Trigonal BaPdAlIn from first principles

BaPdAlIn was derived from BaAuZnIn (R3m) by replacing Au by Pd, then replacing Zn by Al.

We optimised the atoms and lattice with plane-wave r2SCAN, keeping the symmetry. For comparison we relaxed it with the hybrid HSE06, PBEsol and the machine-learned potential PET-MAD-S 1.6.

Computing times, on virtual CPUs of a shared AMD EPYC server
Method | k-points | One run
r2SCAN | 11×11×11 | 1.7 min on 1 CPU
PBEsol | 11×11×11 | 55 s on 1 CPU
r2SCAN+SOC | 11×11×11 | 3.4 min on 1 CPU
HSE06 | 9×9×9 | 47 s on 8 CPUs
PET-MAD-S 1.6 | n/a | under 1 s on 1 CPU
One run is the wall time to compute the 4-atom cell from scratch, at fixed geometry with those k-points, plus any analysis of its bands, orbitals and charges, which differs between methods.

The Fermi velocity is from interpolated bands, which at times puts it 10 to 20% too low. HSE06 tends to make a metal's bands too wide and its moments too large, so a GGA is often nearer to measurement. The density of states is a broadened average over interpolated bands, and can be 20% or more from the value at the Fermi level itself.

The crystal is trigonal (R3m). Its primitive cell in extended XYZ format, in Å:
4
Lattice="4.5366 0 0 -2.2683 -3.9288 0 0 2.6192 -6.1121" pbc="T T T"
Al 2.268 1.31 -3.627
In 2.268 -1.31 -2.525
Ba 0 0 -0.051
Pd 0 0 -3.592

Property | Method and value
Formation energy (eV/atom) | r2SCAN gives −0.598, HSE06 gives −0.624, PBEsol gives −0.527, PET-MAD-S 1.6 gives −0.610
Volume per atom (Å³) | r2SCAN gives 27.23, HSE06 gives 27.39, PBEsol gives 26.28, PET-MAD-S 1.6 gives 27.05
Bulk modulus (GPa) | PET-MAD-S 1.6 gives 52
Density of states at E_F (states/eV per atom) | r2SCAN gives 0.72, HSE06 gives 0.65, PBEsol gives 0.73
Highest phonon at Γ (cm⁻¹) | r2SCAN gives 263, HSE06 gives 258, PBEsol gives 270, PET-MAD-S 1.6 gives 263
Mean Fermi velocity (10⁵ m/s) | r2SCAN gives 4.1, HSE06 gives 4.6, PBEsol gives 4.0

It has no band gap in r2SCAN. It has none in HSE06 either.

At 0 K, r2SCAN finds no imaginary vibration at the zone centre.